Relaxed structures: SiCo

In SiCo, every Si atom was replaced by Al, Nb or Mo. Each began in the structure of SiCo, and the atoms and the lattice relaxed within its symmetry.

MoCo (Pm-3m), spin-polarized, not the ground state, unstable to distortion according to a learned potential, relaxed in PBEsol (VASP):
{"group": "Pm-3m", "cell": {"a": 2.961}, "sites": [["Co", "1a", 0, 0, 0], ["Mo", "1b", 0.5, 0.5, 0.5]]}

MoCo (Pm-3m), spin-polarized, not the ground state, unstable to distortion according to a learned potential, relaxed in LDA (GPAW):
{"group": "Pm-3m", "cell": {"a": 2.93}, "sites": [["Co", "1a", 0, 0, 0], ["Mo", "1b", 0.5, 0.5, 0.5]]}

AlCo (Pm-3m), held on the lattice of SiCo, spin-polarized, relaxed in PBEsol (VASP):
{"group": "Pm-3m", "cell": {"a": 2.753}, "sites": [["Al", "1b", 0.5, 0.5, 0.5], ["Co", "1a", 0, 0, 0]]}

AlCo (Pm-3m), held on the lattice of SiCo, spin-polarized, relaxed in LDA (GPAW):
{"group": "Pm-3m", "cell": {"a": 2.735}, "sites": [["Al", "1b", 0.5, 0.5, 0.5], ["Co", "1a", 0, 0, 0]]}
